Relaxed structures from a DFT study of Sn on Dy's site in Dy2O3 (Ia-3)

They can include metastable forms and reference structures, such as a clean host or a free molecule. Learned potentials proposed many of the starting structures, and made any amorphous part.

A periodic cell (Dy63O96Sn, atomic moments summing to 0.8 μB), relaxed in r2SCAN:
160
Lattice="-10.5989 -10.5989 0 -10.5989 0 -10.5989 0 -10.5989 -10.5989" pbc="T T T"
O -12.095 -11.966 -20.16
O -14.852 -14.4 -19.828
O -17.268 -16.941 -19.698
Dy -13.59 -15.897 -18.549
Dy -12.904 -10.598 -18.548
Dy -15.897 -13.248 -18.206
Dy -10.59 -7.948 -18.206
O -17.269 -14.851 -17.392
O -14.525 -11.643 -17.395
O -9.224 -9.552 -17.389
O -16.941 -19.698 -17.268
O -14.851 -17.393 -17.269
O -11.643 -12.095 -17.271
O -19.698 -17.268 -16.941
O -14.401 -14.525 -16.943
O -12.091 -9.225 -16.945
Dy -13.248 -18.206 -15.897
Dy -15.897 -15.897 -15.897
Dy -18.549 -13.59 -15.897
Dy -13.248 -12.905 -15.898
Dy -10.598 -10.599 -15.898
Dy -7.947 -8.29 -15.895
O -14.4 -19.828 -14.852
O -17.393 -17.269 -14.851
O -12.095 -14.526 -14.853
O -9.102 -11.971 -14.853
O -14.402 -9.227 -14.854
O -11.643 -17.395 -14.525
O -16.943 -14.401 -14.525
O -14.853 -12.095 -14.526
O -9.553 -9.102 -14.525
O -11.643 -6.797 -14.527
O -14.525 -16.943 -14.401
O -19.828 -14.852 -14.4
O -9.227 -14.854 -14.402
O -11.971 -11.643 -14.402
O -6.671 -9.554 -14.401
Dy -15.897 -18.549 -13.59
Dy -10.599 -13.249 -13.591
Dy -12.908 -5.303 -13.251
Dy -18.206 -15.897 -13.248
Dy -12.905 -15.899 -13.248
Dy -13.591 -10.599 -13.249
Dy -8.292 -10.599 -13.248
Dy -2.992 -10.608 -13.25
Dy -10.598 -18.548 -12.904
Dy -5.303 -13.251 -12.908
Dy -15.899 -13.248 -12.905
Dy -10.599 -7.949 -12.906
O -11.966 -20.16 -12.096
O -9.225 -16.945 -12.092
O -14.526 -14.853 -12.095
O -17.272 -11.643 -12.095
O -6.672 -11.644 -12.095
O -11.971 -9.554 -12.095
O -9.226 -6.344 -12.095
O -11.643 -14.402 -11.971
O -20.16 -12.095 -11.966
O -9.554 -12.095 -11.971
O -14.853 -9.102 -11.971
O -4.252 -9.106 -11.972
O -6.344 -6.796 -11.971
O -11.646 -3.808 -11.974
O -12.095 -17.271 -11.643
O -17.395 -14.525 -11.643
O -6.797 -14.527 -11.643
O -14.402 -11.971 -11.643
O -3.808 -11.974 -11.646
O -9.103 -9.227 -11.643
O -12.095 -6.672 -11.644
Dy -7.948 -18.206 -10.59
Dy -10.599 -15.898 -10.598
Dy -13.249 -13.591 -10.599
Dy -18.548 -12.904 -10.598
Dy -7.949 -12.906 -10.599
Dy -15.898 -10.598 -10.599
Dy -10.599 -10.599 -10.599
Dy -5.3 -10.599 -10.599
Dy -13.248 -8.292 -10.599
Dy -2.649 -8.294 -10.599
Dy -7.949 -7.607 -10.599
Dy -10.599 -5.3 -10.599
Dy -5.299 -5.299 -10.599
Dy -13.249 -2.992 -10.607
O -9.102 -14.525 -9.553
O -12.095 -11.971 -9.554
O -17.389 -9.224 -9.552
O -6.796 -9.227 -9.554
O -14.401 -6.671 -9.554
O -3.803 -6.673 -9.555
O -9.103 -3.926 -9.555
O -9.552 -17.389 -9.224
O -14.854 -14.402 -9.227
O -16.945 -12.092 -9.225
O -6.344 -12.095 -9.227
O -11.643 -9.103 -9.227
O -1.038 -9.102 -9.232
O -9.554 -6.796 -9.227
O -11.971 -14.853 -9.102
O -9.227 -11.643 -9.103
O -14.525 -9.553 -9.102
O -3.926 -9.555 -9.103
O -6.672 -6.344 -9.103
O -11.972 -4.253 -9.106
O -9.232 -1.038 -9.102
Dy -10.599 -13.248 -8.292
Dy -15.895 -7.947 -8.29
Dy -5.299 -7.95 -8.292
Dy -10.599 -2.649 -8.294
Dy -2.992 -5.3 -7.95
Dy -8.29 -15.895 -7.947
Dy -18.206 -10.59 -7.948
Dy -12.906 -10.599 -7.949
Dy -7.607 -10.599 -7.949
Dy -8.292 -5.299 -7.95
Dy -10.599 -7.949 -7.607
Dy -5.301 -2.649 -7.607
O -14.527 -11.643 -6.797
O -9.227 -9.554 -6.796
O -11.971 -6.344 -6.796
O -1.37 -6.345 -6.797
O -6.673 -4.254 -6.796
O -9.554 -14.401 -6.671
O -11.644 -12.095 -6.672
O -6.344 -9.103 -6.672
O -4.254 -6.796 -6.673
O -9.555 -3.803 -6.673
O -6.796 -11.971 -6.344
O -12.095 -9.226 -6.345
O -9.103 -6.672 -6.344
O -3.805 -3.929 -6.346
O -6.797 -1.37 -6.345
Dy -13.251 -12.908 -5.303
Dy -10.599 -10.599 -5.3
Dy -5.299 -10.599 -5.299
Dy -7.95 -8.292 -5.299
Dy -2.649 -7.607 -5.301
Dy -10.599 -5.299 -5.299
Dy -5.301 -5.301 -5.301
Dy 0 -5.299 -5.299
Dy -7.95 -2.992 -5.3
Dy -5.299 0 -5.299
O -9.106 -11.972 -4.253
O -6.796 -6.673 -4.254
O -1.5 -3.93 -4.257
O -9.555 -9.103 -3.926
O -6.346 -3.805 -3.929
O -4.257 -1.5 -3.93
O -11.974 -11.646 -3.809
O -6.673 -9.555 -3.803
O -3.929 -6.346 -3.805
Dy -10.608 -13.249 -2.992
Dy -5.3 -7.95 -2.992
Dy -8.294 -10.599 -2.65
Dy -7.607 -5.301 -2.649
O -3.93 -4.257 -1.5
O -6.345 -6.797 -1.37
O -9.103 -9.232 -1.038
Dy -5.299 -5.3 0
Sn 0 0 0

A periodic cell (Dy31O48Sn, charge +1), relaxed in HSE06:
80
Lattice="0 0 -10.5989 0 10.5989 0 10.5989 0 0" pbc="T T T"
Dy 7.963 2.278 -10.578
Dy 2.644 2.982 -10.569
O 9.208 9.303 -9.708
O 3.826 1.377 -9.556
O 6.817 3.921 -9.562
O 1.498 6.704 -9.559
O 9.707 1.389 -9.305
O 1.044 3.826 -9.224
O 6.351 6.813 -9.243
O 4.202 9.102 -9.237
O 1.294 9.707 -9.212
O 6.702 1.042 -9.102
O 3.926 4.252 -9.1
O 9.233 6.395 -9.105
Dy 5.312 2.656 -8.286
Dy 0.02 7.963 -8.322
Dy 2.981 0.032 -7.955
Dy 7.616 5.313 -7.954
Dy 8.316 10.578 -7.967
Dy 2.312 5.313 -7.945
Dy 0.031 2.647 -7.619
Dy 5.285 7.952 -7.621
O 1.376 1.045 -6.774
O 9.239 4.247 -6.815
O 3.923 6.354 -6.792
O 6.676 9.559 -6.821
O 4.25 1.501 -6.674
O 6.353 3.81 -6.678
O 1.038 6.818 -6.68
O 9.556 9.101 -6.708
O 9.102 1.363 -6.398
O 6.787 6.675 -6.356
O 3.785 9.24 -6.354
O 1.501 3.927 -6.349
Dy -0.001 0 -5.301
Dy 5.299 0.001 -5.302
Dy 2.656 2.314 -5.286
Dy 7.95 2.98 -5.317
Dy -0.001 5.298 -5.301
Dy 5.297 5.298 -5.302
Dy 2.646 7.616 -5.289
Dy 7.941 8.285 -5.317
O 9.096 6.671 -4.256
O 6.813 1.358 -4.248
O 3.809 3.924 -4.247
O 1.495 9.233 -4.206
O 1.04 1.499 -3.897
O 9.556 3.779 -3.925
O 4.244 6.788 -3.926
O 6.345 9.097 -3.93
O 3.92 1.038 -3.782
O 6.675 4.244 -3.812
O 1.357 6.353 -3.788
O 9.221 9.553 -3.831
Dy 5.311 2.647 -2.986
Dy 10.563 7.953 -2.983
Dy 2.978 5.285 -2.651
Dy 8.286 5.285 -2.659
Dy 2.278 0.021 -2.638
Dy 7.618 10.564 -2.648
Dy 10.577 2.636 -2.283
Dy 5.284 7.942 -2.316
O 1.362 4.204 -1.499
O 6.671 6.346 -1.504
O 3.893 9.557 -1.501
O 9.302 0.893 -1.392
O 6.394 1.496 -1.367
O 4.246 3.786 -1.362
O 9.552 6.771 -1.379
O 0.892 9.209 -1.298
O 9.098 3.893 -1.044
O 3.778 6.677 -1.044
O 6.77 9.222 -1.048
O 1.388 1.296 -0.895
Dy 5.299 -0.001 -0.002
Dy 5.297 5.3 -0.002
Dy 10.598 5.299 -0.002
Dy 7.952 7.619 -0.035
Dy 2.633 8.318 -0.023
Sn 10.597 10.598 -0.003

A periodic cell (Dy31O48Sn, net moment 1 μB), relaxed in HSE06:
80
Lattice="0 0 -10.5989 0 10.5989 0 10.5989 0 0" pbc="T T T"
Dy 2.645 2.984 -10.592
O 3.807 1.373 -9.554
O 6.801 3.925 -9.562
O 1.496 6.675 -9.558
O 9.116 9.245 -9.581
O 9.577 1.482 -9.248
O 1.046 3.808 -9.228
O 6.345 6.8 -9.235
O 4.246 9.103 -9.232
O 6.674 1.043 -9.104
O 3.928 4.254 -9.101
O 9.228 6.351 -9.106
O 1.353 9.578 -9.119
Dy 5.303 2.65 -8.291
Dy 0.001 7.958 -8.301
Dy 2.983 0.009 -7.955
Dy 2.309 5.304 -7.951
Dy 7.611 5.299 -7.955
Dy 8.297 10.596 -7.961
Dy 0.008 2.646 -7.617
Dy 5.298 7.952 -7.614
O 1.372 1.047 -6.793
O 9.231 4.252 -6.803
O 3.928 6.348 -6.799
O 6.672 9.559 -6.804
O 4.253 1.5 -6.672
O 6.347 3.802 -6.672
O 1.039 6.801 -6.675
O 9.555 9.101 -6.678
O 9.102 1.369 -6.354
O 6.795 6.67 -6.351
O 1.499 3.929 -6.347
O 3.797 9.232 -6.349
Dy 5.298 0 -5.302
Dy 10.598 0 -5.302
Dy 2.65 2.31 -5.297
Dy 7.952 2.987 -5.302
Dy 5.298 5.299 -5.302
Dy 10.598 5.299 -5.302
Dy 2.645 7.611 -5.301
Dy 7.947 8.288 -5.307
O 6.799 1.366 -4.255
O 3.801 3.929 -4.253
O 9.098 6.669 -4.257
O 1.494 9.229 -4.249
O 1.042 1.497 -3.926
O 9.558 3.797 -3.928
O 4.249 6.796 -3.931
O 6.343 9.099 -3.932
O 3.924 1.04 -3.799
O 6.669 4.25 -3.804
O 1.365 6.346 -3.801
O 9.224 9.551 -3.811
Dy 5.299 2.646 -2.99
Dy 10.589 7.952 -2.987
Dy 8.287 5.294 -2.653
Dy 2.299 0.002 -2.643
Dy 2.986 5.299 -2.648
Dy 7.613 10.59 -2.649
Dy 10.595 2.64 -2.303
Dy 5.293 7.948 -2.313
O 9.244 1.02 -1.485
O 1.369 4.247 -1.498
O 6.668 6.344 -1.502
O 3.922 9.555 -1.5
O 6.35 1.495 -1.372
O 4.251 3.798 -1.369
O 9.55 6.79 -1.376
O 1.019 9.116 -1.356
O 1.481 1.353 -1.023
O 9.1 3.923 -1.046
O 3.796 6.673 -1.042
O 6.789 9.225 -1.05
Dy 5.298 0 -0.002
Sn 10.598 0 -0.003
Dy 7.957 2.3 0
Dy 5.298 5.299 -0.003
Dy 10.598 5.299 -0.003
Dy 7.951 7.614 -0.012
Dy 2.639 8.298 -0.005

A periodic cell (Dy31O48Sn, charge -1), relaxed in HSE06:
80
Lattice="0 0 -10.5989 0 10.5989 0 10.5989 0 0" pbc="T T T"
Sn 0.022 0.026 -10.576
Dy 5.3 0.007 -10.595
Dy 0.003 5.301 -10.593
Dy 5.305 5.309 -10.592
Dy 7.959 7.62 -10.583
Dy 2.653 8.281 -10.571
O 6.787 3.936 -9.553
O 1.503 6.642 -9.556
O 3.792 1.376 -9.547
O 9.032 9.193 -9.454
O 9.426 1.615 -9.154
O 1.052 3.792 -9.224
O 6.35 6.795 -9.218
O 4.3 9.108 -9.219
O 6.642 1.045 -9.095
O 3.938 4.265 -9.093
O 9.225 6.314 -9.101
O 1.447 9.423 -8.981
Dy 5.297 2.65 -8.287
Dy 10.584 7.949 -8.269
Dy 8.28 0.028 -7.945
Dy 2.311 5.298 -7.949
Dy 7.611 5.292 -7.948
Dy 2.998 10.591 -7.943
Dy 10.591 2.656 -7.601
Dy 5.319 7.959 -7.601
O 1.376 1.053 -6.807
O 9.229 4.267 -6.777
O 3.939 6.347 -6.8
O 6.677 9.565 -6.78
O 4.265 1.506 -6.66
O 6.346 3.799 -6.66
O 1.045 6.787 -6.664
O 9.558 9.104 -6.643
O 9.107 1.38 -6.3
O 1.506 3.938 -6.334
O 6.81 6.67 -6.335
O 3.822 9.229 -6.332
Dy 0.006 0.004 -5.299
Dy 5.309 0.007 -5.293
Dy 2.65 2.312 -5.301
Dy 7.958 2.998 -5.28
Dy 0.006 5.305 -5.29
Dy 5.304 5.305 -5.295
Dy 2.651 7.611 -5.308
Dy 7.96 8.298 -5.287
O 3.798 3.94 -4.252
O 1.499 9.226 -4.285
O 6.794 1.381 -4.249
O 9.106 6.674 -4.25
O 1.044 1.504 -3.957
O 9.564 3.819 -3.922
O 4.264 6.811 -3.929
O 6.349 9.106 -3.924
O 3.935 1.046 -3.811
O 6.67 4.264 -3.789
O 1.381 6.35 -3.805
O 9.236 9.557 -3.786
Dy 5.291 2.652 -2.988
Dy 0.017 7.959 -2.979
Dy 7.62 0.017 -2.64
Dy 2.998 5.32 -2.64
Dy 8.297 5.311 -2.639
Dy 2.329 10.585 -2.65
Dy 0.028 2.654 -2.318
Dy 5.311 7.961 -2.301
O 9.194 1.143 -1.564
O 1.379 4.299 -1.492
O 6.674 6.349 -1.493
O 3.956 9.559 -1.495
O 6.315 1.499 -1.373
O 4.267 3.822 -1.37
O 9.557 6.812 -1.363
O 1.145 9.032 -1.407
O 1.614 1.446 -1.174
O 9.104 3.955 -1.041
O 3.819 6.678 -1.034
O 6.812 9.236 -1.042
Dy 7.948 2.33 -0.014
Dy 2.656 2.998 -0.008

A periodic cell (Dy31O48Sn, charge +1), relaxed in DD-RSH-CAM:
80
Lattice="0 0 -10.5989 0 10.5989 0 10.5989 0 0" pbc="T T T"
Dy 7.961 2.279 -10.581
Dy 2.644 2.983 -10.568
O 9.22 9.308 -9.719
O 3.828 1.378 -9.556
O 6.819 3.921 -9.558
O 1.496 6.71 -9.562
O 9.712 1.378 -9.312
O 1.044 3.829 -9.223
O 6.351 6.815 -9.241
O 4.199 9.105 -9.235
O 1.289 9.714 -9.224
O 6.709 1.039 -9.104
O 3.924 4.251 -9.1
O 9.233 6.4 -9.107
Dy 5.316 2.656 -8.291
Dy 0.021 7.963 -8.322
Dy 2.982 0.033 -7.956
Dy 7.614 5.316 -7.953
Dy 8.322 10.576 -7.965
Dy 2.311 5.317 -7.946
Dy 0.032 2.644 -7.618
Dy 5.281 7.949 -7.616
O 1.377 1.045 -6.772
O 9.238 4.245 -6.818
O 3.919 6.354 -6.788
O 6.676 9.556 -6.822
O 4.25 1.501 -6.676
O 6.353 3.812 -6.68
O 1.042 6.819 -6.68
O 9.557 9.1 -6.711
O 9.103 1.366 -6.402
O 1.5 3.926 -6.351
O 6.785 6.677 -6.357
O 3.782 9.239 -6.356
Dy 10.597 0 -5.303
Dy 2.654 2.311 -5.286
Dy 7.95 2.985 -5.317
Dy 5.299 5.3 -5.302
Dy 10.597 5.3 -5.303
Dy 2.647 7.616 -5.285
Dy 7.941 8.286 -5.319
Dy 5.297 10.597 -5.301
O 6.812 1.36 -4.25
O 9.096 6.672 -4.252
O 3.812 3.92 -4.247
O 1.493 9.234 -4.202
O 1.039 1.497 -3.892
O 9.556 3.78 -3.923
O 4.243 6.786 -3.924
O 6.348 9.096 -3.928
O 3.921 1.044 -3.782
O 6.675 4.244 -3.816
O 1.359 6.351 -3.787
O 9.218 9.553 -3.83
Dy 5.316 2.649 -2.984
Dy 10.567 7.953 -2.988
Dy 2.984 5.283 -2.65
Dy 8.283 5.28 -2.658
Dy 2.278 0.022 -2.638
Dy 7.611 10.568 -2.649
Dy 10.574 2.634 -2.279
Dy 5.28 7.942 -2.316
O 1.365 4.199 -1.496
O 6.671 6.349 -1.505
O 3.889 9.559 -1.5
O 9.307 0.882 -1.379
O 6.398 1.493 -1.367
O 4.244 3.784 -1.361
O 9.552 6.77 -1.383
O 0.882 9.222 -1.293
O 9.101 3.89 -1.042
O 3.779 6.677 -1.044
O 6.769 9.219 -1.048
O 1.376 1.29 -0.887
Sn 0 0.001 -0.001
Dy 5.297 0 -0.004
Dy 5.3 5.298 -0.003
Dy 10.597 5.299 -0.003
Dy 7.952 7.612 -0.035
Dy 2.635 8.322 -0.025

A periodic cell (Dy31O48Sn, net moment 1 μB), relaxed in DD-RSH-CAM:
80
Lattice="0 0 -10.5989 0 10.5989 0 10.5989 0 0" pbc="T T T"
Dy 7.961 2.297 -10.598
Dy 2.642 2.981 -10.592
O 3.81 1.375 -9.553
O 6.8 3.923 -9.56
O 1.494 6.678 -9.557
O 9.127 9.251 -9.588
O 9.584 1.471 -9.254
O 1.047 3.811 -9.226
O 6.348 6.799 -9.235
O 4.241 9.105 -9.231
O 6.677 1.044 -9.106
O 3.926 4.251 -9.104
O 9.227 6.356 -9.108
O 1.347 9.585 -9.13
Dy 5.304 2.65 -8.291
Dy 0.002 7.962 -8.304
Dy 2.98 0.009 -7.958
Dy 2.309 5.305 -7.951
Dy 7.612 5.3 -7.956
Dy 8.3 10.595 -7.965
Dy 0.008 2.643 -7.62
Dy 5.298 7.953 -7.616
O 1.374 1.048 -6.79
O 9.231 4.249 -6.802
O 3.926 6.351 -6.797
O 6.674 9.557 -6.804
O 4.25 1.497 -6.674
O 6.35 3.804 -6.674
O 1.04 6.801 -6.678
O 9.553 9.103 -6.681
O 9.104 1.37 -6.359
O 1.496 3.927 -6.35
O 6.793 6.671 -6.354
O 3.798 9.232 -6.352
Dy 5.298 0 -5.302
Dy 10.598 0 -5.302
Dy 2.649 2.31 -5.296
Dy 7.952 2.985 -5.302
Dy 5.298 5.299 -5.302
Dy 10.598 5.299 -5.302
Dy 2.644 7.613 -5.301
Dy 7.947 8.288 -5.308
O 6.798 1.367 -4.252
O 3.803 3.927 -4.25
O 9.1 6.671 -4.254
O 1.492 9.228 -4.245
O 1.043 1.495 -3.923
O 9.556 3.798 -3.926
O 4.247 6.794 -3.93
O 6.346 9.101 -3.93
O 3.922 1.041 -3.8
O 6.67 4.248 -3.806
O 1.366 6.349 -3.802
O 9.223 9.55 -3.814
Dy 5.299 2.645 -2.988
Dy 10.588 7.955 -2.983
Dy 8.287 5.294 -2.653
Dy 2.296 0.003 -2.639
Dy 2.984 5.299 -2.648
Dy 7.617 10.589 -2.646
Dy 10.594 2.636 -2.3
Dy 5.293 7.948 -2.313
O 9.25 1.013 -1.473
O 1.369 4.242 -1.496
O 6.67 6.347 -1.5
O 3.919 9.554 -1.498
O 6.355 1.493 -1.373
O 4.248 3.799 -1.369
O 9.549 6.787 -1.377
O 1.012 9.128 -1.35
O 6.786 9.224 -1.051
O 1.47 1.348 -1.016
O 9.102 3.92 -1.047
O 3.797 6.675 -1.044
Dy 5.298 0 -0.002
Sn 10.598 0 -0.003
Dy -0.001 5.299 -0.003
Dy 5.298 5.299 -0.003
Dy 7.954 7.618 -0.012
Dy 2.635 8.301 -0.006

A periodic cell (Dy31O48Sn, charge -1), relaxed in DD-RSH-CAM:
80
Lattice="0 0 -10.5989 0 10.5989 0 10.5989 0 0" pbc="T T T"
Sn 0.022 0.027 -10.575
Dy 5.3 0.006 -10.595
Dy 0.003 5.301 -10.593
Dy 5.305 5.309 -10.592
Dy 7.96 7.623 -10.583
Dy 2.651 8.282 -10.572
O 6.785 3.934 -9.552
O 1.501 6.644 -9.554
O 3.795 1.377 -9.545
O 9.041 9.197 -9.459
O 9.428 1.607 -9.157
O 1.054 3.795 -9.223
O 6.352 6.793 -9.218
O 4.296 9.11 -9.219
O 6.644 1.046 -9.097
O 3.936 4.263 -9.095
O 9.225 6.318 -9.103
O 1.445 9.425 -8.988
Dy 5.298 2.65 -8.287
Dy 10.586 7.951 -8.27
Dy 8.281 0.026 -7.948
Dy 2.312 5.299 -7.95
Dy 7.612 5.292 -7.948
Dy 2.995 10.591 -7.944
Dy 10.591 2.655 -7.604
Dy 5.319 7.959 -7.602
O 1.377 1.055 -6.804
O 9.228 4.264 -6.776
O 3.937 6.349 -6.798
O 6.678 9.562 -6.778
O 4.263 1.504 -6.662
O 6.349 3.801 -6.661
O 1.047 6.786 -6.665
O 9.557 9.106 -6.645
O 9.109 1.38 -6.304
O 1.503 3.937 -6.337
O 6.808 6.672 -6.337
O 3.824 9.229 -6.334
Dy 0.006 0.004 -5.299
Dy 5.309 0.007 -5.293
Dy 2.649 2.312 -5.301
Dy 7.959 2.997 -5.28
Dy 0.006 5.306 -5.29
Dy 5.304 5.305 -5.295
Dy 2.651 7.613 -5.308
Dy 7.96 8.298 -5.288
O 1.497 9.225 -4.281
O 6.793 1.382 -4.246
O 3.801 3.938 -4.25
O 9.108 6.676 -4.247
O 1.045 1.502 -3.955
O 9.562 3.821 -3.921
O 4.261 6.809 -3.927
O 6.352 9.109 -3.922
O 3.934 1.048 -3.813
O 6.671 4.262 -3.791
O 1.381 6.353 -3.806
O 9.235 9.556 -3.789
Dy 5.291 2.651 -2.986
Dy 0.017 7.96 -2.976
Dy 7.623 0.017 -2.638
Dy 2.997 5.319 -2.64
Dy 8.297 5.311 -2.638
Dy 2.328 10.586 -2.648
Dy 0.026 2.651 -2.317
Dy 5.31 7.961 -2.301
O 9.198 1.138 -1.554
O 1.38 4.295 -1.49
O 6.676 6.352 -1.491
O 3.954 9.558 -1.493
O 6.319 1.497 -1.374
O 4.264 3.824 -1.371
O 9.555 6.81 -1.365
O 1.141 9.041 -1.403
O 1.607 1.444 -1.172
O 9.106 3.953 -1.042
O 3.821 6.679 -1.036
O 6.81 9.235 -1.044
Dy 7.95 2.329 -0.013
Dy 2.655 2.995 -0.008
